Relaxed structures: AlAsO4

In AlAsO4, every Al atom was replaced by B, Sc or Cr. Each began in the structure of AlAsO4, and the atoms and the lattice relaxed within its symmetry.

ScAsO4 (I-4), relaxed in PBE (doubtful):
{"group": "I-4", "cell": {"a": 5.77, "c": 8.336}, "sites": [["As", "2c", 0, 0.5, 0.25], ["O", "8g", 0.075, 0.729, 0.1334], ["Sc", "2a", 0, 0, 0]]}

CrAsO4 (I-4), held on the lattice of AlAsO4, spin-polarized, relaxed in PBE (doubtful):
{"group": "I-4", "cell": {"a": 5.173, "c": 7.622}, "sites": [["As", "2c", 0, 0.5, 0.25], ["Cr", "2a", 0, 0, 0], ["O", "8g", 0.1532, 0.7264, 0.1221]]}
